Relaxed structures: Mn4FeRu3Ni4Ga4

In Mn4FeRu3Ni4Ga4, every Ga atom was replaced by Al, In or Sn. Each began in the structure of Mn4FeRu3Ni4Ga4, and the atoms and the lattice relaxed within its symmetry.

Mn4FeRu3Ni4Al4 (P-43m), spin-polarized, relaxed in PBEsol:
{"group": "P-43m", "cell": {"a": 5.791}, "sites": [["Al", "4e", 0.2459, 0.2459, 0.2459], ["Fe", "1a", 0, 0, 0], ["Mn", "4e", 0.2454, 0.2454, 0.7546], ["Ni", "1b", 0.5, 0.5, 0.5], ["Ni", "3d", 0, 0, 0.5], ["Ru", "3c", 0, 0.5, 0.5]]}

Mn4FeRu3Ni4Al4 (P-43m), spin-polarized, relaxed in HSE06 (doubtful):
{"group": "P-43m", "cell": {"a": 5.952}, "sites": [["Al", "4e", 0.2596, 0.2596, 0.2596], ["Fe", "1a", 0, 0, 0], ["Mn", "4e", 0.2521, 0.2521, 0.7479], ["Ni", "1b", 0.5, 0.5, 0.5], ["Ni", "3d", 0, 0, 0.5], ["Ru", "3c", 0, 0.5, 0.5]]}

Mn4FeRu3Ni4In4 (P-43m), spin-polarized, relaxed in PBEsol:
{"group": "P-43m", "cell": {"a": 6.038}, "sites": [["Fe", "1a", 0, 0, 0], ["In", "4e", 0.2441, 0.2441, 0.2441], ["Mn", "4e", 0.2483, 0.2483, 0.7517], ["Ni", "1b", 0.5, 0.5, 0.5], ["Ni", "3d", 0, 0, 0.5], ["Ru", "3c", 0, 0.5, 0.5]]}

Mn4FeRu3Ni4In4 (P-43m), spin-polarized, relaxed in HSE06:
{"group": "P-43m", "cell": {"a": 6.206}, "sites": [["Fe", "1a", 0, 0, 0], ["In", "4e", 0.2494, 0.2494, 0.2494], ["Mn", "4e", 0.2544, 0.2544, 0.7456], ["Ni", "1b", 0.5, 0.5, 0.5], ["Ni", "3d", 0, 0, 0.5], ["Ru", "3c", 0, 0.5, 0.5]]}

Mn4FeRu3Ni4Sn4 (P-43m), spin-polarized, relaxed in PBEsol:
{"group": "P-43m", "cell": {"a": 6.056}, "sites": [["Fe", "1a", 0, 0, 0], ["Mn", "4e", 0.2464, 0.2464, 0.7536], ["Ni", "1b", 0.5, 0.5, 0.5], ["Ni", "3d", 0, 0, 0.5], ["Ru", "3c", 0, 0.5, 0.5], ["Sn", "4e", 0.245, 0.245, 0.245]]}

Mn4FeRu3Ni4Sn4 (P-43m), spin-polarized, relaxed in HSE06:
{"group": "P-43m", "cell": {"a": 6.139}, "sites": [["Fe", "1a", 0, 0, 0], ["Mn", "4e", 0.2463, 0.2463, 0.7537], ["Ni", "1b", 0.5, 0.5, 0.5], ["Ni", "3d", 0, 0, 0.5], ["Ru", "3c", 0, 0.5, 0.5], ["Sn", "4e", 0.246, 0.246, 0.246]]}

Mn4FeRu3Ni4Al4 (P-43m), held on the lattice of Mn4FeRu3Ni4Ga4, spin-polarized, relaxed in r2SCAN:
{"group": "P-43m", "cell": {"a": 5.846}, "sites": [["Al", "4e", 0.247, 0.247, 0.247], ["Fe", "1a", 0, 0, 0], ["Mn", "4e", 0.2448, 0.2448, 0.7552], ["Ni", "1b", 0.5, 0.5, 0.5], ["Ni", "3d", 0, 0, 0.5], ["Ru", "3c", 0, 0.5, 0.5]]}

Mn4FeRu3Ni4Al4 (P-43m), held on the lattice of Mn4FeRu3Ni4Ga4, spin-polarized, relaxed in PBEsol:
{"group": "P-43m", "cell": {"a": 5.801}, "sites": [["Al", "4e", 0.2459, 0.2459, 0.2459], ["Fe", "1a", 0, 0, 0], ["Mn", "4e", 0.2454, 0.2454, 0.7546], ["Ni", "1b", 0.5, 0.5, 0.5], ["Ni", "3d", 0, 0, 0.5], ["Ru", "3c", 0, 0.5, 0.5]]}

Mn4FeRu3Ni4Al4 (P-43m), held on the lattice of Mn4FeRu3Ni4Ga4, spin-polarized, relaxed in HSE06 (doubtful):
{"group": "P-43m", "cell": {"a": 5.97}, "sites": [["Al", "4e", 0.26, 0.26, 0.26], ["Fe", "1a", 0, 0, 0], ["Mn", "4e", 0.2522, 0.2522, 0.7478], ["Ni", "1b", 0.5, 0.5, 0.5], ["Ni", "3d", 0, 0, 0.5], ["Ru", "3c", 0, 0.5, 0.5]]}
